Relaxed structures: Ba3CaLa2N4

Hydrostatic pressure was applied to Ba3CaLa2N4. The atoms and the lattice relaxed at each pressure.

Ba3CaLa2N4 (Pm), relaxed in r2SCAN (VASP):
{"group": "Pm", "cell": {"a": 6.605, "b": 3.804, "c": 10.697, "beta": 101.73}, "sites": [["Ba", "1a", 0.7629, 0, 0.2843], ["Ba", "1b", 0.2604, 0.5, 0.29], ["Ba", "1b", 0.7328, 0.5, 0.7047], ["Ca", "1a", 0.2476, 0, 0.7382], ["La", "1a", 0.0043, 0, 0.997], ["La", "1b", 0.5011, 0.5, 0.9958], ["N", "1a", 0.3764, 0, 0.1422], ["N", "1a", 0.6063, 0, 0.8532], ["N", "1b", 0.1267, 0.5, 0.8546], ["N", "1b", 0.8816, 0.5, 0.1399]]}

Ba3CaLa2N4 (Pm), relaxed in PBEsol (VASP):
{"group": "Pm", "cell": {"a": 6.51, "b": 3.747, "c": 10.52, "beta": 101.68}, "sites": [["Ba", "1a", 0.7639, 0, 0.2878], ["Ba", "1b", 0.2603, 0.5, 0.2916], ["Ba", "1b", 0.7327, 0.5, 0.7032], ["Ca", "1a", 0.2472, 0, 0.7368], ["La", "1a", 0.002, 0, 0.9968], ["La", "1b", 0.5001, 0.5, 0.9976], ["N", "1a", 0.3775, 0, 0.1424], ["N", "1a", 0.6085, 0, 0.8499], ["N", "1b", 0.1254, 0.5, 0.8517], ["N", "1b", 0.8826, 0.5, 0.1421]]}

Ba3CaLa2N4 (Pm), at 1.5 GPa, relaxed in r2SCAN (VASP):
{"group": "Pm", "cell": {"a": 6.537, "b": 3.768, "c": 10.426, "beta": 101.95}, "sites": [["Ba", "1a", 0.7667, 0, 0.2921], ["Ba", "1b", 0.2613, 0.5, 0.297], ["Ba", "1b", 0.7294, 0.5, 0.6972], ["Ca", "1a", 0.2452, 0, 0.7309], ["La", "1a", 0.0002, 0, 0.9955], ["La", "1b", 0.4986, 0.5, 0.997], ["N", "1a", 0.3812, 0, 0.1459], ["N", "1a", 0.6093, 0, 0.85], ["N", "1b", 0.1251, 0.5, 0.8508], ["N", "1b", 0.8829, 0.5, 0.1436]]}

Ba3CaLa2N4 (Pm), at 1.5 GPa, relaxed in PBEsol (VASP):
{"group": "Pm", "cell": {"a": 6.448, "b": 3.714, "c": 10.223, "beta": 101.96}, "sites": [["Ba", "1a", 0.7676, 0, 0.2964], ["Ba", "1b", 0.2621, 0.5, 0.2997], ["Ba", "1b", 0.7297, 0.5, 0.6948], ["Ca", "1a", 0.244, 0, 0.7284], ["La", "1a", 0.0004, 0, 0.9962], ["La", "1b", 0.4993, 0.5, 0.998], ["N", "1a", 0.3809, 0, 0.1469], ["N", "1a", 0.609, 0, 0.8459], ["N", "1b", 0.1233, 0.5, 0.8474], ["N", "1b", 0.8838, 0.5, 0.1461]]}

Ba3CaLa2N4 (Pm), at 3 GPa, relaxed in r2SCAN (VASP):
{"group": "Pm", "cell": {"a": 6.479, "b": 3.735, "c": 10.192, "beta": 101.92}, "sites": [["Ba", "1a", 0.768, 0, 0.299], ["Ba", "1b", 0.2603, 0.5, 0.3027], ["Ba", "1b", 0.7284, 0.5, 0.6904], ["Ca", "1a", 0.2446, 0, 0.7252], ["La", "1a", 0.9987, 0, 0.9947], ["La", "1b", 0.4984, 0.5, 0.9979], ["N", "1a", 0.384, 0, 0.1489], ["N", "1a", 0.6112, 0, 0.8461], ["N", "1b", 0.1239, 0.5, 0.8479], ["N", "1b", 0.8824, 0.5, 0.1472]]}

Ba3CaLa2N4 (Pm), at 3 GPa, relaxed in PBEsol (VASP):
{"group": "Pm", "cell": {"a": 6.394, "b": 3.683, "c": 9.991, "beta": 101.9}, "sites": [["Ba", "1a", 0.7687, 0, 0.3036], ["Ba", "1b", 0.2615, 0.5, 0.3059], ["Ba", "1b", 0.7292, 0.5, 0.6878], ["Ca", "1a", 0.2437, 0, 0.7223], ["La", "1a", 0.9999, 0, 0.9956], ["La", "1b", 0.4996, 0.5, 0.9986], ["N", "1a", 0.3822, 0, 0.1501], ["N", "1a", 0.6103, 0, 0.8421], ["N", "1b", 0.1221, 0.5, 0.8443], ["N", "1b", 0.8829, 0.5, 0.1498]]}

Ba3CaLa2N4 (Pm), at 4.5 GPa, relaxed in r2SCAN (VASP):
{"group": "Pm", "cell": {"a": 6.428, "b": 3.704, "c": 9.997, "beta": 102.14}, "sites": [["Ba", "1a", 0.7713, 0, 0.3057], ["Ba", "1b", 0.2615, 0.5, 0.3076], ["Ba", "1b", 0.7254, 0.5, 0.6839], ["Ca", "1a", 0.2425, 0, 0.7206], ["La", "1a", 0.998, 0, 0.994], ["La", "1b", 0.4988, 0.5, 0.9986], ["N", "1a", 0.3867, 0, 0.1514], ["N", "1a", 0.6114, 0, 0.8424], ["N", "1b", 0.1215, 0.5, 0.8452], ["N", "1b", 0.8829, 0.5, 0.1505]]}

Ba3CaLa2N4 (Pm), at 4.5 GPa, relaxed in PBEsol (VASP):
{"group": "Pm", "cell": {"a": 6.346, "b": 3.655, "c": 9.81, "beta": 102.11}, "sites": [["Ba", "1a", 0.7721, 0, 0.3098], ["Ba", "1b", 0.2632, 0.5, 0.3108], ["Ba", "1b", 0.7266, 0.5, 0.6818], ["Ca", "1a", 0.2414, 0, 0.7174], ["La", "1a", 0.9993, 0, 0.9952], ["La", "1b", 0.4998, 0.5, 0.999], ["N", "1a", 0.3843, 0, 0.153], ["N", "1a", 0.6103, 0, 0.839], ["N", "1b", 0.12, 0.5, 0.8416], ["N", "1b", 0.8831, 0.5, 0.1525]]}

Ba3CaLa2N4 (Pm), at 6 GPa, relaxed in r2SCAN (VASP):
{"group": "Pm", "cell": {"a": 6.385, "b": 3.677, "c": 9.832, "beta": 102.17}, "sites": [["Ba", "1a", 0.7733, 0, 0.3113], ["Ba", "1b", 0.2619, 0.5, 0.3115], ["Ba", "1b", 0.7241, 0.5, 0.6783], ["Ca", "1a", 0.2418, 0, 0.717], ["La", "1a", 0.9972, 0, 0.9936], ["La", "1b", 0.4992, 0.5, 0.9992], ["N", "1a", 0.3882, 0, 0.1537], ["N", "1a", 0.6121, 0, 0.8392], ["N", "1b", 0.1202, 0.5, 0.843], ["N", "1b", 0.8821, 0.5, 0.1531]]}

Ba3CaLa2N4 (Pm), at 6 GPa, relaxed in PBEsol (VASP):
{"group": "Pm", "cell": {"a": 6.304, "b": 3.63, "c": 9.651, "beta": 102.18}, "sites": [["Ba", "1a", 0.7743, 0, 0.3151], ["Ba", "1b", 0.2641, 0.5, 0.315], ["Ba", "1b", 0.7251, 0.5, 0.6764], ["Ca", "1a", 0.2402, 0, 0.7134], ["La", "1a", 0.9989, 0, 0.995], ["La", "1b", 0.5, 0.5, 0.9993], ["N", "1a", 0.3857, 0, 0.1558], ["N", "1a", 0.6104, 0, 0.8361], ["N", "1b", 0.1183, 0.5, 0.839], ["N", "1b", 0.8828, 0.5, 0.1548]]}
